Relaxed structures from a DFT study of interstitial F in MoTe2 (P63/mmc)

They can include metastable forms and reference structures, such as a clean host or a free molecule. Learned potentials proposed many of the starting structures, and made any amorphous part.

A periodic cell (FMo18Te36, charge -1), relaxed in r2SCAN+rVV10:
55
Lattice="10.6266 0 0 5.3133 9.2029 0 0 0 14.1809" pbc="T T T"
F 15.921 9.185 0.029
Te 1.803 1.045 1.767
Te 5.319 1.04 1.782
Te 8.835 1.042 1.768
Te 3.554 4.093 1.785
Te 7.078 4.093 1.783
Te 10.629 4.095 1.761
Te 5.315 7.14 1.763
Te 8.858 7.165 1.763
Te 12.397 7.162 1.764
Mo 10.626 2.041 3.547
Mo 7.074 8.186 3.546
Mo 14.17 8.18 3.549
Mo 3.55 2.05 3.592
Mo 7.074 2.055 3.592
Mo 5.315 5.107 3.593
Mo 8.855 5.112 3.559
Mo 12.391 5.111 3.56
Mo 10.622 8.184 3.56
Te 8.867 1.023 5.349
Te 10.628 4.089 5.35
Te 8.852 7.166 5.346
Te 12.4 7.164 5.347
Te 1.767 1.024 5.352
Te 5.318 1.018 5.378
Te 3.536 4.104 5.375
Te 7.1 4.104 5.378
Te 5.317 7.175 5.352
Te 3.539 2.04 8.825
Te 7.089 2.038 8.826
Te 10.623 2.029 8.822
Te 5.311 5.115 8.824
Te 8.842 5.101 8.797
Te 12.403 5.099 8.797
Te 7.072 8.179 8.825
Te 10.621 8.186 8.795
Te 14.174 8.179 8.819
Mo 1.772 1.023 10.625
Mo 5.318 1.021 10.611
Mo 8.864 1.015 10.627
Mo 3.548 4.092 10.612
Mo 7.086 4.091 10.614
Mo 10.625 4.096 10.583
Mo 8.866 7.149 10.584
Mo 5.312 7.163 10.627
Mo 12.39 7.153 10.58
Te 3.545 2.042 12.408
Te 7.081 2.039 12.409
Te 10.625 2.064 12.408
Te 5.31 5.108 12.412
Te 8.861 5.111 12.392
Te 12.386 5.111 12.388
Te 7.107 8.162 12.404
Te 10.624 8.165 12.39
Te 14.134 8.157 12.405

A periodic cell (FMo18Te36, charge +1), relaxed in r2SCAN+rVV10:
55
Lattice="10.6266 0 0 5.3133 9.2029 0 0 0 14.1809" pbc="T T T"
Te 1.764 1.017 1.837
Te 5.323 1.019 1.834
Te 8.856 1.023 1.813
Te 3.546 4.104 1.839
Te 7.084 4.09 1.819
Te 10.633 4.089 1.817
Te 5.316 7.159 1.818
Te 8.857 7.164 1.815
Te 12.401 7.159 1.818
Mo 3.539 2.044 3.613
Mo 7.087 2.038 3.615
Mo 10.616 2.04 3.615
Mo 5.312 5.114 3.619
Mo 8.857 5.112 3.601
Mo 12.396 5.113 3.617
Mo 7.081 8.17 3.618
Mo 10.627 8.174 3.615
Mo 14.169 8.179 3.605
Te 1.773 1.023 5.401
Te 5.311 1.024 5.402
Te 8.855 1.015 5.403
Te 3.543 4.089 5.405
Te 7.098 4.094 5.396
Te 10.623 4.092 5.399
Te 8.86 7.148 5.399
Te 5.309 7.162 5.403
Te 12.409 7.164 5.401
Te 10.599 2.046 8.749
Te 5.343 5.128 8.746
Te 12.366 5.137 8.742
Te 10.638 8.144 8.747
Te 7.073 8.15 8.747
Te 7.11 2.054 8.752
Te 3.546 2.041 8.933
Te 8.86 5.114 8.967
Te 14.163 8.172 8.959
Mo 1.551 0.892 10.591
Mo 5.545 0.882 10.598
Mo 8.855 1.177 10.632
Mo 6.952 4.01 10.629
Mo 10.779 4 10.627
Mo 3.538 4.362 10.585
Mo 5.449 7.074 10.63
Mo 12.261 7.075 10.632
Mo 8.857 7.335 10.627
Te 3.543 2.052 11.842
Te 8.863 5.114 12.297
Te 14.165 8.172 12.307
Te 7.094 2.042 12.491
Te 10.62 2.033 12.488
Te 5.317 5.115 12.489
Te 12.39 5.12 12.498
Te 7.073 8.173 12.489
Te 10.634 8.162 12.501
F 3.491 2.12 13.815

A periodic cell (FMo18Te36, atomic moments summing to 0.9 μB), relaxed in r2SCAN+rVV10:
55
Lattice="10.6266 0 0 5.3133 9.2029 0 0 0 14.1809" pbc="T T T"
F 15.929 9.193 0.015
Te 10.63 4.095 1.748
Te 8.857 7.167 1.75
Te 1.79 1.039 1.761
Te 5.319 1.035 1.769
Te 8.844 1.038 1.765
Te 3.552 4.098 1.771
Te 7.085 4.097 1.768
Te 5.316 7.147 1.763
Te 12.402 7.167 1.75
Mo 10.625 2.039 3.533
Mo 8.858 5.115 3.54
Mo 12.387 5.115 3.538
Mo 7.074 8.186 3.533
Mo 10.622 8.176 3.539
Mo 14.171 8.182 3.536
Mo 3.549 2.051 3.563
Mo 7.072 2.054 3.566
Mo 5.313 5.103 3.568
Te 1.77 1.026 5.341
Te 8.863 1.026 5.34
Te 10.629 4.092 5.336
Te 5.317 7.168 5.342
Te 8.855 7.165 5.335
Te 12.399 7.162 5.336
Te 5.316 1.018 5.356
Te 3.535 4.1 5.355
Te 7.098 4.101 5.359
Te 3.542 2.04 8.837
Te 7.085 2.038 8.838
Te 10.623 2.035 8.833
Te 5.311 5.11 8.836
Te 8.844 5.103 8.815
Te 12.403 5.103 8.819
Te 7.077 8.177 8.834
Te 10.623 8.184 8.818
Te 14.169 8.176 8.832
Mo 1.77 1.021 10.638
Mo 5.318 1.027 10.634
Mo 8.865 1.016 10.639
Mo 3.552 4.089 10.635
Mo 7.083 4.088 10.633
Mo 10.627 4.1 10.608
Mo 8.867 7.15 10.61
Mo 5.314 7.164 10.639
Mo 12.391 7.152 10.61
Te 3.539 2.037 12.423
Te 7.083 2.036 12.424
Te 10.623 2.058 12.409
Te 5.309 5.109 12.425
Te 8.855 5.107 12.407
Te 12.388 5.107 12.404
Te 7.095 8.164 12.408
Te 10.621 8.168 12.405
Te 14.15 8.164 12.412

A periodic cell (FMo18Te36, charge -1), relaxed in r2SCAN+rVV10:
55
Lattice="10.6266 0 0 5.3133 9.2029 0 0 0 14.1809" pbc="T T T"
Te 5.307 1.006 1.729
Te 8.869 1.015 1.716
Te 7.088 4.08 1.747
Te 5.321 7.136 1.746
Te 8.849 7.133 1.747
Te 12.393 7.127 1.722
Te 1.775 0.996 1.75
Te 3.546 4.069 1.75
Te 10.625 4.073 1.751
Mo 3.539 2.021 3.54
Mo 7.092 2.012 3.505
Mo 10.629 2.02 3.537
Mo 5.315 5.091 3.549
Mo 12.398 5.088 3.538
Mo 10.631 8.157 3.513
Mo 14.154 8.171 3.496
Mo 8.849 5.092 3.551
Mo 7.081 8.151 3.551
Te 1.775 1.002 5.338
Te 5.329 1 5.315
Te 8.853 0.997 5.314
Te 7.087 4.041 5.329
Te 3.547 4.071 5.338
Te 10.633 4.069 5.335
Te 12.407 7.146 5.316
Te 5.278 7.158 5.324
Te 8.883 7.153 5.329
F 6.894 6.063 7.083
Te 3.514 2.001 8.907
Te 7.064 1.998 8.88
Te 10.615 1.996 8.899
Te 5.264 5.042 8.888
Te 8.867 5.05 8.901
Te 12.383 5.054 8.902
Te 10.612 8.133 8.884
Te 14.15 8.127 8.888
Te 7.064 8.157 8.889
Mo 1.749 0.981 10.709
Mo 5.303 0.977 10.682
Mo 8.838 0.981 10.681
Mo 3.517 4.041 10.72
Mo 7.061 4.049 10.67
Mo 10.625 4.035 10.707
Mo 5.306 7.1 10.669
Mo 8.839 7.118 10.672
Mo 12.381 7.11 10.683
Te 3.528 1.984 12.494
Te 7.066 2.003 12.47
Te 10.599 1.988 12.495
Te 5.301 5.064 12.479
Te 8.831 5.067 12.467
Te 12.375 5.073 12.499
Te 7.062 8.121 12.474
Te 10.607 8.132 12.471
Te 14.155 8.128 12.466

A periodic cell (FMo38Te76, atomic moments summing to 0.9 μB), relaxed in r2SCAN+rVV10:
115
Lattice="-12.3977 -9.2029 0 -14.1688 6.1353 0 -7.0844 0 -14.1809" pbc="T T T"
F -7.094 -0.009 -14.165
Te -17.69 -8.165 -12.422
Te -26.561 -5.111 -12.428
Te -23.024 -5.111 -12.423
Te -19.482 -5.11 -12.435
Te -15.939 -5.115 -12.428
Te -28.339 -2.044 -12.424
Te -24.795 -2.042 -12.429
Te -21.253 -2.038 -12.429
Te -17.71 -2.04 -12.433
Te -14.168 -2.042 -12.432
Te -10.627 -2.041 -12.433
Te -26.57 1.023 -12.43
Te -23.02 1.029 -12.426
Te -19.482 1.029 -12.427
Te -15.936 1.026 -12.433
Te -12.392 1.03 -12.425
Te -8.878 1.04 -12.423
Te -21.25 4.071 -12.424
Te -17.707 4.093 -12.434
Mo -19.48 -7.16 -10.646
Mo -15.923 -7.145 -10.616
Mo -28.333 -4.091 -10.634
Mo -24.794 -4.083 -10.628
Mo -21.249 -4.081 -10.636
Mo -17.711 -4.085 -10.639
Mo -14.17 -4.084 -10.634
Mo -26.565 -1.02 -10.632
Mo -23.026 -1.018 -10.632
Mo -19.478 -1.016 -10.633
Mo -15.938 -1.018 -10.636
Mo -12.398 -1.019 -10.637
Mo -8.847 -1.015 -10.646
Mo -21.251 2.033 -10.615
Mo -17.705 2.049 -10.636
Mo -14.168 2.047 -10.63
Mo -24.799 2.05 -10.639
Mo -10.639 2.06 -10.611
Mo -19.484 5.119 -10.645
Te -17.711 -8.178 -8.839
Te -23.023 -5.096 -8.826
Te -19.482 -5.113 -8.843
Te -15.941 -5.099 -8.828
Te -12.399 -5.107 -8.836
Te -28.33 -2.047 -8.827
Te -24.797 -2.039 -8.832
Te -21.252 -2.039 -8.837
Te -17.712 -2.044 -8.839
Te -14.168 -2.04 -8.837
Te -10.625 -2.039 -8.843
Te -23.034 1.024 -8.828
Te -19.474 1.023 -8.828
Te -15.941 1.025 -8.835
Te -12.405 1.021 -8.825
Te -8.853 1.026 -8.839
Te -21.253 4.096 -8.839
Te -17.714 4.095 -8.84
Te -14.169 4.091 -8.833
Te -21.246 -4.088 -5.355
Te -14.177 -4.09 -5.353
Te -10.618 -4.091 -5.352
Te -5.321 -1.021 -5.354
Te -17.711 2.032 -5.353
Te -10.628 2.03 -5.355
Te -19.482 -7.159 -5.348
Te -15.937 -7.162 -5.341
Te -12.398 -7.163 -5.342
Te -24.797 -4.093 -5.342
Te -17.71 -4.092 -5.347
Te -23.026 -1.027 -5.338
Te -19.483 -1.027 -5.344
Te -15.939 -1.023 -5.343
Te -12.399 -1.028 -5.345
Te -8.854 -1.028 -5.349
Te -21.252 2.04 -5.345
Te -14.169 2.046 -5.34
Te -15.94 5.11 -5.343
Mo -23.012 -5.127 -3.569
Mo -19.483 -5.114 -3.551
Mo -12.4 -5.1 -3.564
Mo -8.857 1.015 -3.553
Mo -17.727 4.078 -3.566
Mo -14.168 -8.187 -3.536
Mo -15.946 -5.116 -3.545
Mo -8.852 -5.117 -3.543
Mo -24.803 -2.052 -3.536
Mo -14.173 -2.051 -3.548
Mo -21.253 -2.048 -3.544
Mo -17.712 -2.049 -3.545
Mo -10.625 -2.049 -3.549
Mo -7.087 -2.047 -3.549
Mo -19.481 1.017 -3.547
Mo -15.94 1.018 -3.542
Mo -12.402 1.014 -3.546
Mo -5.318 1.023 -3.547
Mo -14.172 4.092 -3.536
Te -12.401 -7.138 -1.758
Te -24.772 -4.107 -1.759
Te -21.258 -4.097 -1.755
Te -14.169 -4.096 -1.753
Te -10.63 -4.095 -1.755
Te -7.081 -4.09 -1.751
Te -12.398 -1.029 -1.752
Te -8.856 -1.025 -1.752
Te -5.312 -1.024 -1.757
Te -17.712 2.048 -1.754
Te -10.627 2.044 -1.758
Te -7.09 2.044 -1.753
Te -15.962 5.098 -1.759
Te -15.944 -7.16 -1.747
Te -17.715 -4.093 -1.748
Te -23.024 -1.026 -1.748
Te -19.483 -1.025 -1.749
Te -15.941 -1.027 -1.749
Te -14.169 2.042 -1.746

A periodic cell (FMo38Te76, charge -1), relaxed in r2SCAN+rVV10:
115
Lattice="-12.3977 -9.2029 0 -14.1688 6.1353 0 -7.0844 0 -14.1809" pbc="T T T"
F -7.098 -0.013 -14.155
Te -17.685 -8.162 -12.415
Te -26.563 -5.108 -12.419
Te -23.023 -5.111 -12.412
Te -19.482 -5.11 -12.423
Te -15.939 -5.116 -12.418
Te -28.34 -2.039 -12.416
Te -24.795 -2.039 -12.419
Te -21.254 -2.039 -12.418
Te -17.712 -2.042 -12.424
Te -14.166 -2.042 -12.424
Te -10.624 -2.041 -12.422
Te -26.567 1.026 -12.419
Te -23.019 1.03 -12.414
Te -19.488 1.03 -12.415
Te -15.94 1.027 -12.425
Te -12.389 1.032 -12.416
Te -8.88 1.042 -12.416
Te -21.25 4.066 -12.418
Te -17.71 4.095 -12.422
Mo -19.481 -7.159 -10.634
Mo -15.925 -7.146 -10.602
Mo -28.335 -4.087 -10.624
Mo -24.795 -4.083 -10.62
Mo -21.251 -4.084 -10.623
Mo -17.709 -4.086 -10.627
Mo -14.17 -4.084 -10.624
Mo -26.566 -1.019 -10.62
Mo -23.026 -1.018 -10.62
Mo -19.479 -1.019 -10.624
Mo -15.939 -1.019 -10.629
Mo -12.399 -1.018 -10.627
Mo -8.849 -1.016 -10.635
Mo -24.796 2.049 -10.623
Mo -21.253 2.034 -10.599
Mo -17.709 2.047 -10.626
Mo -14.17 2.046 -10.625
Mo -10.639 2.059 -10.599
Mo -19.486 5.118 -10.634
Te -17.711 -8.178 -8.831
Te -23.023 -5.095 -8.816
Te -19.479 -5.113 -8.833
Te -15.938 -5.098 -8.819
Te -12.398 -5.106 -8.828
Te -28.328 -2.047 -8.818
Te -24.796 -2.04 -8.824
Te -21.25 -2.039 -8.828
Te -17.709 -2.043 -8.831
Te -14.169 -2.039 -8.831
Te -10.623 -2.038 -8.835
Te -23.033 1.022 -8.816
Te -19.47 1.02 -8.82
Te -15.939 1.025 -8.831
Te -12.407 1.022 -8.82
Te -8.852 1.026 -8.831
Te -21.253 4.097 -8.83
Te -17.712 4.095 -8.833
Te -14.169 4.091 -8.829
Te -19.483 -7.159 -5.352
Te -12.399 -7.165 -5.351
Te -24.799 -4.094 -5.351
Te -21.245 -4.089 -5.361
Te -14.18 -4.088 -5.36
Te -10.62 -4.09 -5.363
Te -19.483 -1.029 -5.35
Te -15.943 -1.025 -5.35
Te -12.402 -1.028 -5.352
Te -8.856 -1.028 -5.357
Te -5.324 -1.02 -5.364
Te -21.254 2.039 -5.354
Te -17.713 2.03 -5.362
Te -10.628 2.028 -5.365
Te -15.941 5.11 -5.352
Te -15.94 -7.162 -5.349
Te -17.712 -4.092 -5.35
Te -23.028 -1.03 -5.347
Te -14.173 2.045 -5.348
Mo -23.012 -5.126 -3.581
Mo -19.482 -5.114 -3.556
Mo -15.943 -5.116 -3.555
Mo -12.399 -5.103 -3.579
Mo -8.855 -5.116 -3.557
Mo -21.253 -2.05 -3.554
Mo -17.712 -2.049 -3.552
Mo -14.173 -2.049 -3.557
Mo -10.626 -2.049 -3.56
Mo -7.087 -2.049 -3.561
Mo -19.482 1.016 -3.558
Mo -15.943 1.018 -3.555
Mo -12.4 1.017 -3.558
Mo -8.857 1.015 -3.561
Mo -5.317 1.019 -3.557
Mo -17.727 4.079 -3.58
Mo -14.167 -8.187 -3.548
Mo -24.801 -2.052 -3.547
Mo -14.171 4.091 -3.547
Te -15.942 -7.163 -1.759
Te -12.402 -7.135 -1.766
Te -24.771 -4.109 -1.766
Te -21.261 -4.099 -1.764
Te -17.712 -4.095 -1.756
Te -14.165 -4.097 -1.765
Te -10.632 -4.097 -1.766
Te -7.084 -4.093 -1.762
Te -23.027 -1.027 -1.759
Te -19.485 -1.026 -1.757
Te -15.94 -1.026 -1.757
Te -12.398 -1.028 -1.763
Te -8.856 -1.028 -1.762
Te -5.312 -1.029 -1.766
Te -17.713 2.048 -1.764
Te -14.17 2.043 -1.759
Te -10.628 2.043 -1.768
Te -7.088 2.04 -1.762
Te -15.968 5.094 -1.767

A periodic cell (FMo38Te76, charge +1), relaxed in r2SCAN+rVV10:
115
Lattice="-12.3977 -9.2029 0 -14.1688 6.1353 0 -7.0844 0 -14.1809" pbc="T T T"
Te -12.399 1.023 -12.452
Te -17.719 -8.186 -12.406
Te -26.569 -5.109 -12.443
Te -23.024 -5.109 -12.447
Te -19.475 -5.116 -12.434
Te -15.938 -5.098 -12.407
Te -28.332 -2.049 -12.41
Te -24.802 -2.045 -12.442
Te -21.253 -2.045 -12.446
Te -17.71 -2.047 -12.44
Te -14.17 -2.048 -12.442
Te -10.626 -2.047 -12.45
Te -26.574 1.019 -12.433
Te -23.028 1.024 -12.449
Te -19.481 1.026 -12.446
Te -15.943 1.022 -12.45
Te -8.854 1.024 -12.446
Te -21.25 4.095 -12.442
Te -17.712 4.1 -12.438
Mo -23.026 -1.024 -10.653
Mo -12.398 -1.02 -10.654
Mo -8.858 -1.02 -10.652
Mo -21.257 2.046 -10.651
Mo -17.709 2.048 -10.651
Mo -14.169 2.043 -10.655
Mo -10.628 2.044 -10.654
Mo -19.493 -7.16 -10.633
Mo -15.94 -7.154 -10.624
Mo -28.336 -4.098 -10.635
Mo -24.795 -4.09 -10.647
Mo -21.252 -4.089 -10.648
Mo -17.712 -4.083 -10.631
Mo -14.166 -4.081 -10.63
Mo -26.56 -1.025 -10.631
Mo -19.482 -1.02 -10.649
Mo -15.94 -1.019 -10.648
Mo -24.795 2.045 -10.648
Mo -19.485 5.105 -10.631
Te -23.023 -5.114 -8.859
Te -21.255 -2.041 -8.856
Te -10.629 -2.041 -8.859
Te -23.023 1.019 -8.856
Te -19.481 1.027 -8.859
Te -15.939 1.025 -8.855
Te -12.398 1.024 -8.858
Te -14.165 4.081 -8.852
Te -17.719 -8.183 -8.838
Te -19.486 -5.11 -8.845
Te -15.938 -5.102 -8.832
Te -12.391 -5.108 -8.845
Te -28.335 -2.052 -8.838
Te -24.787 -2.047 -8.845
Te -17.711 -2.035 -8.849
Te -14.166 -2.032 -8.848
Te -8.869 1.02 -8.848
Te -21.264 4.088 -8.85
Te -17.71 4.083 -8.84
Te -12.467 -7.141 -5.459
Te -24.828 -4.14 -5.459
Te -21.236 -4.14 -5.457
Te -10.671 -4.031 -5.461
Te -19.426 -1.009 -5.456
Te -21.221 2.103 -5.459
Te -19.485 -7.164 -5.392
Te -15.966 -7.148 -5.392
Te -17.717 -4.081 -5.365
Te -14.169 -4.081 -5.357
Te -15.926 -1.015 -5.392
Te -12.414 -0.992 -5.391
Te -8.863 -1.012 -5.364
Te -5.314 -0.999 -5.396
Te -17.726 2.047 -5.36
Te -14.188 2.037 -5.393
Te -10.639 2.064 -5.364
Te -15.949 5.126 -5.363
Te -23.029 -1.013 -5.341
Mo -8.863 -4.883 -3.658
Mo -24.994 -2.145 -3.657
Mo -21.071 -2.146 -3.652
Mo -14.183 -8.127 -3.59
Mo -19.515 -5.128 -3.591
Mo -15.951 -5.123 -3.582
Mo -12.343 -5.136 -3.604
Mo -23.034 -5.036 -3.605
Mo -17.704 -1.999 -3.589
Mo -14.164 -2.014 -3.58
Mo -10.673 -2.047 -3.592
Mo -7.054 -2.047 -3.592
Mo -19.548 0.997 -3.605
Mo -15.937 1.013 -3.581
Mo -12.424 1.036 -3.582
Mo -8.848 1.042 -3.585
Mo -5.322 1.03 -3.581
Mo -17.74 4.112 -3.585
Mo -14.15 4.073 -3.592
Te -23.034 -1.009 -2.366
Te -15.957 -7.15 -1.772
Te -12.422 -7.154 -1.774
Te -24.818 -4.095 -1.776
Te -21.247 -4.099 -1.772
Te -17.722 -4.077 -1.808
Te -14.147 -4.093 -1.817
Te -10.636 -4.061 -1.775
Te -7.086 -4.062 -1.776
Te -19.468 -1.02 -1.774
Te -15.935 -1.016 -1.77
Te -12.404 -0.997 -1.775
Te -8.864 -1.018 -1.814
Te -5.32 -1.006 -1.773
Te -17.743 2.042 -1.816
Te -14.185 2.049 -1.774
Te -7.089 2.047 -1.775
Te -10.635 2.083 -1.812
Te -15.944 5.126 -1.812
F -23.066 -0.973 -0.408

A periodic cell (FMo38Te76, charge -1), relaxed in r2SCAN+rVV10:
115
Lattice="-12.3977 -9.2029 0 -14.1688 6.1353 0 -7.0844 0 -14.1809" pbc="T T T"
Te -28.344 -2.039 -12.452
Te -24.776 -2.035 -12.45
Te -17.716 -2.04 -12.451
Te -15.934 1.049 -12.453
Te -17.71 -8.164 -12.437
Te -26.558 -5.097 -12.44
Te -23.016 -5.098 -12.437
Te -19.477 -5.098 -12.435
Te -15.931 -5.097 -12.436
Te -21.25 -2.031 -12.437
Te -14.16 -2.034 -12.44
Te -10.623 -2.035 -12.435
Te -26.56 1.037 -12.439
Te -23.022 1.038 -12.435
Te -19.477 1.034 -12.438
Te -12.391 1.034 -12.434
Te -8.851 1.048 -12.447
Te -21.238 4.1 -12.448
Te -17.708 4.106 -12.442
Mo -26.561 -1.028 -10.67
Mo -15.947 -1.002 -10.672
Mo -8.838 -1.002 -10.663
Mo -19.481 -7.143 -10.641
Mo -15.936 -7.145 -10.644
Mo -28.335 -4.078 -10.647
Mo -24.786 -4.073 -10.645
Mo -21.247 -4.076 -10.638
Mo -17.706 -4.078 -10.642
Mo -14.157 -4.074 -10.635
Mo -23.017 -1.009 -10.64
Mo -19.477 -1.014 -10.645
Mo -12.394 -1.014 -10.634
Mo -24.792 2.056 -10.633
Mo -21.246 2.058 -10.643
Mo -17.702 2.06 -10.648
Mo -14.163 2.059 -10.645
Mo -10.621 2.061 -10.64
Mo -19.476 5.124 -10.644
Te -12.392 -5.132 -8.855
Te -28.327 -2.029 -8.855
Te -24.797 -2.025 -8.852
Te -17.697 -2.028 -8.854
Te -14.187 -2.017 -8.853
Te -10.601 -2.021 -8.854
Te -19.472 1.035 -8.851
Te -15.932 1.028 -8.856
Te -21.252 4.108 -8.851
Te -14.162 4.105 -8.851
Te -17.706 -8.167 -8.847
Te -23.021 -5.095 -8.844
Te -19.476 -5.099 -8.842
Te -15.929 -5.097 -8.847
Te -21.245 -2.029 -8.842
Te -23.015 1.038 -8.842
Te -12.394 1.036 -8.846
Te -8.853 1.03 -8.849
Te -17.703 4.102 -8.848
F -12.451 -3.076 -7.101
Te -19.49 -7.168 -5.33
Te -15.948 -7.163 -5.327
Te -12.409 -7.17 -5.338
Te -24.805 -4.107 -5.332
Te -21.262 -4.105 -5.334
Te -17.712 -4.107 -5.325
Te -14.203 -4.115 -5.328
Te -10.616 -4.117 -5.332
Te -23.034 -1.032 -5.331
Te -19.493 -1.039 -5.333
Te -15.947 -1.038 -5.335
Te -12.407 -1.005 -5.324
Te -8.865 -1.034 -5.336
Te -5.323 -1.034 -5.337
Te -21.269 2.03 -5.333
Te -17.722 2.029 -5.337
Te -14.171 2.028 -5.329
Te -10.64 2.027 -5.327
Te -15.948 5.098 -5.338
Mo -14.178 -8.196 -3.54
Mo -23.03 -5.127 -3.536
Mo -19.492 -5.123 -3.534
Mo -15.961 -5.134 -3.51
Mo -12.408 -5.121 -3.549
Mo -8.853 -5.132 -3.52
Mo -24.806 -2.058 -3.541
Mo -21.265 -2.06 -3.536
Mo -17.721 -2.056 -3.536
Mo -14.174 -2.059 -3.546
Mo -10.638 -2.061 -3.547
Mo -7.092 -2.058 -3.54
Mo -19.492 1.012 -3.539
Mo -15.949 1.011 -3.54
Mo -12.405 1.027 -3.513
Mo -8.863 1.01 -3.535
Mo -5.319 1.008 -3.537
Mo -17.72 4.077 -3.542
Mo -14.182 4.075 -3.536
Te -15.947 -7.187 -1.731
Te -12.407 -7.169 -1.748
Te -24.806 -4.101 -1.745
Te -21.263 -4.104 -1.74
Te -17.73 -4.098 -1.729
Te -14.174 -4.101 -1.742
Te -10.636 -4.105 -1.745
Te -7.085 -4.1 -1.735
Te -23.037 -1.045 -1.736
Te -19.494 -1.032 -1.743
Te -15.947 -1.035 -1.745
Te -12.406 -1.039 -1.743
Te -8.867 -1.041 -1.744
Te -5.322 -1.038 -1.744
Te -17.72 2.032 -1.745
Te -14.188 2.036 -1.732
Te -10.625 2.038 -1.73
Te -7.09 2.028 -1.74
Te -15.951 5.099 -1.742

A periodic cell (FMo18Te36, charge +1), relaxed in HSE06:
55
Lattice="10.6266 0 0 5.3133 9.2029 0 0 0 14.1809" pbc="T T T"
Te 8.857 1.024 1.841
Te 7.084 4.091 1.844
Te 10.632 4.089 1.843
Te 5.316 7.158 1.843
Te 8.856 7.163 1.842
Te 12.399 7.158 1.843
Te 1.763 1.016 1.861
Te 5.324 1.018 1.856
Te 3.545 4.104 1.861
Mo 3.54 2.043 3.615
Mo 7.085 2.039 3.617
Mo 10.617 2.041 3.619
Mo 5.311 5.115 3.62
Mo 8.854 5.11 3.606
Mo 12.394 5.113 3.619
Mo 7.079 8.17 3.62
Mo 10.625 8.174 3.617
Mo 14.166 8.177 3.609
Te 1.773 1.023 5.382
Te 5.315 1.023 5.382
Te 8.855 1.017 5.383
Te 3.544 4.092 5.385
Te 7.093 4.093 5.379
Te 10.622 4.093 5.381
Te 5.308 7.162 5.386
Te 8.859 7.152 5.382
Te 12.403 7.162 5.383
Te 10.598 2.046 8.766
Te 7.111 2.054 8.767
Te 5.341 5.129 8.763
Te 12.368 5.136 8.759
Te 10.636 8.145 8.763
Te 7.072 8.152 8.765
Te 3.545 2.041 8.953
Te 8.861 5.115 8.993
Te 14.161 8.173 8.986
Mo 1.555 0.896 10.593
Mo 5.543 0.885 10.597
Mo 8.856 1.183 10.626
Mo 6.944 4.007 10.627
Mo 10.787 3.998 10.625
Mo 3.54 4.36 10.588
Mo 5.453 7.074 10.624
Mo 12.254 7.072 10.626
Mo 8.858 7.345 10.626
Te 3.545 2.051 11.849
Te 8.863 5.114 12.264
Te 14.162 8.17 12.272
Te 7.099 2.04 12.465
Te 10.615 2.032 12.463
Te 5.318 5.122 12.463
Te 12.389 5.125 12.473
Te 7.068 8.171 12.463
Te 10.637 8.159 12.475
F 3.521 2.098 13.792

A periodic cell (FMo18Te36, net moment 1 μB), relaxed in HSE06:
55
Lattice="10.6266 0 0 5.3133 9.2029 0 0 0 14.1809" pbc="T T T"
F 15.93 9.194 0.013
Te 1.794 1.04 1.778
Te 5.318 1.035 1.787
Te 8.838 1.038 1.781
Te 3.552 4.094 1.788
Te 7.082 4.093 1.787
Te 10.63 4.094 1.767
Te 5.315 7.14 1.78
Te 8.857 7.165 1.768
Te 12.399 7.163 1.768
Mo 10.626 2.04 3.529
Mo 8.858 5.116 3.538
Mo 12.39 5.115 3.537
Mo 7.075 8.187 3.529
Mo 10.623 8.178 3.537
Mo 14.171 8.183 3.531
Mo 3.548 2.051 3.564
Mo 7.074 2.054 3.566
Mo 5.314 5.105 3.568
Te 1.767 1.026 5.312
Te 5.315 1.018 5.329
Te 8.863 1.026 5.311
Te 3.534 4.102 5.329
Te 7.097 4.103 5.332
Te 10.628 4.093 5.306
Te 5.315 7.171 5.313
Te 8.853 7.166 5.305
Te 12.398 7.163 5.306
Te 8.843 5.101 8.842
Te 12.405 5.101 8.845
Te 10.624 8.184 8.845
Te 3.542 2.04 8.867
Te 7.086 2.037 8.868
Te 10.625 2.032 8.861
Te 5.312 5.111 8.867
Te 7.077 8.177 8.863
Te 14.172 8.177 8.861
Mo 1.769 1.02 10.643
Mo 5.317 1.025 10.636
Mo 8.864 1.016 10.645
Mo 3.549 4.088 10.636
Mo 7.083 4.088 10.636
Mo 10.626 4.098 10.607
Mo 8.865 7.149 10.608
Mo 5.313 7.163 10.644
Mo 12.392 7.152 10.609
Te 3.541 2.041 12.405
Te 7.083 2.039 12.405
Te 10.624 2.064 12.393
Te 5.31 5.11 12.406
Te 8.857 5.11 12.387
Te 12.388 5.11 12.386
Te 7.101 8.165 12.392
Te 10.622 8.168 12.387
Te 14.145 8.163 12.395

A periodic cell (FMo18Te36, charge -1), relaxed in HSE06:
55
Lattice="10.6266 0 0 5.3133 9.2029 0 0 0 14.1809" pbc="T T T"
F 15.921 9.185 0.029
Te 1.802 1.044 1.79
Te 5.318 1.039 1.805
Te 8.834 1.041 1.791
Te 3.553 4.093 1.808
Te 7.077 4.092 1.806
Te 10.629 4.094 1.784
Te 5.314 7.139 1.786
Te 8.857 7.164 1.786
Te 12.396 7.162 1.787
Mo 10.627 2.041 3.547
Mo 7.074 8.187 3.546
Mo 14.171 8.181 3.549
Mo 3.55 2.051 3.592
Mo 7.074 2.056 3.592
Mo 5.316 5.108 3.593
Mo 8.856 5.113 3.559
Mo 12.392 5.112 3.56
Mo 10.623 8.184 3.56
Te 1.766 1.023 5.329
Te 8.866 1.023 5.326
Te 10.628 4.088 5.327
Te 5.316 7.174 5.329
Te 8.851 7.165 5.322
Te 12.399 7.163 5.324
Te 5.317 1.017 5.355
Te 3.535 4.103 5.352
Te 7.099 4.103 5.355
Te 3.54 2.041 8.848
Te 7.09 2.038 8.85
Te 10.624 2.029 8.845
Te 5.312 5.116 8.847
Te 8.843 5.102 8.82
Te 12.404 5.1 8.82
Te 7.073 8.18 8.848
Te 10.622 8.187 8.818
Te 14.175 8.18 8.842
Mo 1.771 1.022 10.625
Mo 5.317 1.021 10.611
Mo 8.863 1.014 10.627
Mo 3.547 4.091 10.612
Mo 7.085 4.091 10.614
Mo 10.624 4.095 10.583
Mo 8.865 7.149 10.584
Mo 5.311 7.162 10.627
Mo 12.39 7.152 10.58
Te 3.546 2.043 12.385
Te 7.082 2.039 12.386
Te 10.626 2.064 12.384
Te 5.311 5.109 12.389
Te 8.861 5.111 12.369
Te 12.387 5.111 12.365
Te 7.108 8.163 12.381
Te 10.625 8.165 12.367
Te 14.135 8.158 12.382
